Monoclinic TaNb3Pd8 from first principles

TaNb3Pd8 was derived from TaPd2 (Immm) by replacing 75% of the Ta by Nb in an ordered pattern.

r2SCAN: meta-GGA DFT (our DFT code), gave the structure
PBEsol: plane-wave DFT (our DFT code), relaxed for itself
PET-MAD-S 1.6: machine-learned potential, relaxed for itself

Computing times, on virtual CPUs of a shared AMD EPYC server
Method | k-points | One run
r2SCAN (our DFT code) | 7×5×5 | 2 min on 1 CPU
PBEsol (our DFT code) | 7×5×5 | 85 s on 1 CPU
revTPSS (VASP) | 7×5×5 | not given
PET-MAD-S 1.6 | n/a | under 1 s on 1 CPU
One run is the wall time to compute the 12-atom cell from scratch, at fixed geometry with those k-points, plus any analysis of its bands, orbitals and charges, which differs between methods.

The density of states is a broadened average over interpolated bands, and can be 20% or more from the value at the Fermi level itself.

The crystal is monoclinic (C2/m). Its primitive cell in extended XYZ format, in Å:
12
Lattice="-2.8308 -3.9158 0 -4.2513 1.9616 -4.2057 4.2513 -1.9616 -4.2057" pbc="T T T"
Pd 0.003 -3.918 -5.601
Pd 0.006 -0.01 -5.602
Pd -2.833 0.002 -5.608
Pd -1.422 -1.947 -1.396
Pd 0.006 -0.01 -2.81
Pd -2.833 0.002 -2.803
Pd -1.422 -1.947 -7.016
Pd 0.003 -3.918 -2.81
Nb -7.061 -1.951 -4.206
Nb -1.436 -1.961 -4.206
Nb -4.249 -1.956 -4.206
Ta 1.418 -1.96 -4.206

At 0 K, r2SCAN finds no imaginary vibration at the zone centre.

Property | r2SCAN | PBEsol | PET-MAD-S 1.6
Formation energy (eV/atom) | −0.447 | −0.469 | −0.445
Volume per atom (Å³) | 15.56 | 15.25 | 15.59
Bulk modulus (GPa) | n/a | 225 | 190
Density of states within 0.4 eV of E_F (states/eV per atom) | 0.60 | 0.62 | n/a
Shear modulus (GPa) | n/a | 89 | 69
Debye temperature from elasticity (K) | n/a | 368 | 326

It has no band gap in r2SCAN, and the states at the Fermi level are mainly Nb d and Pd d.